Computed properties of Ga5As4Sb (Cm)

The starting structure is that of GaAs (F-43m), with 1/5 of the As replaced by Sb in one ordered arrangement.

Our DFT code relaxed the cell in PBEsol, with our DFT code's soft PAW datasets, plane waves to 420 eV, Gaussian smearing of 0.02 eV. That geometry also served for the hybrid HSE06@PBE (GPAW) and r2SCAN+D3(BJ) (our DFT code). A copy was also relaxed with the machine-learned potential PET-OMat-S.

Computing times, on virtual CPUs of a shared Intel Xeon (Granite Rapids) server
Method | k-points | One run
PBEsol (our DFT code) | 6×6×6 | 3.3 min on 2 CPUs
r2SCAN+D3(BJ) (our DFT code) | 6×6×6 | 5.6 min on 1 CPU
HSE06@PBE (GPAW) | 4×4×4 | not given
PET-OMat-S | n/a | under 1 s on 1 CPU
One run is the wall time to compute the 10-atom cell from scratch, at fixed geometry with those k-points, plus any analysis of its bands, orbitals and charges, which differs between methods.

Property | Method and value
Band gap (eV) | PBEsol gives 0.13, HSE06@PBE gives 0.91, r2SCAN+D3(BJ) gives 0.65
Formation energy (eV/atom) | PBEsol gives −0.262, PET-OMat-S gives −0.280
Volume per atom (Å³) | PBEsol gives 23.75, PET-OMat-S gives 24.99
Bulk modulus (GPa) | PET-OMat-S gives 55
Harmonic-mean electron mass (m_e) | r2SCAN+D3(BJ) gives 0.044
Harmonic-mean hole mass (m_e) | r2SCAN+D3(BJ) gives 0.10

The PBEsol gap is so narrow that the bands may be crossed or inverted.

At 0 K, PET-OMat-S finds no imaginary vibration in a supercell of 80 atoms.

data_Ga5As4Sb
_symmetry_space_group_name_H-M 'Cm'
_symmetry_Int_Tables_number 8
_cell_length_a 13.475
_cell_length_b 4.073
_cell_length_c 9.954
_cell_angle_alpha 90
_cell_angle_beta 119.58
_cell_angle_gamma 90
loop_
_atom_site_label
_atom_site_fract_x
_atom_site_fract_y
_atom_site_fract_z
Ga1 0.9969 0 0.9844
Ga2 0.2023 0 0.8034
Ga3 0.402 0 0.5971
Ga4 0.6098 0 0.4176
Ga5 0.7889 0 0.1976
As1 0.3976 0 0.8412
As2 0.6035 0 0.6591
As3 0.8029 0 0.4531
As4 0.1968 0 0.047
Sb1 0.9993 0 0.2496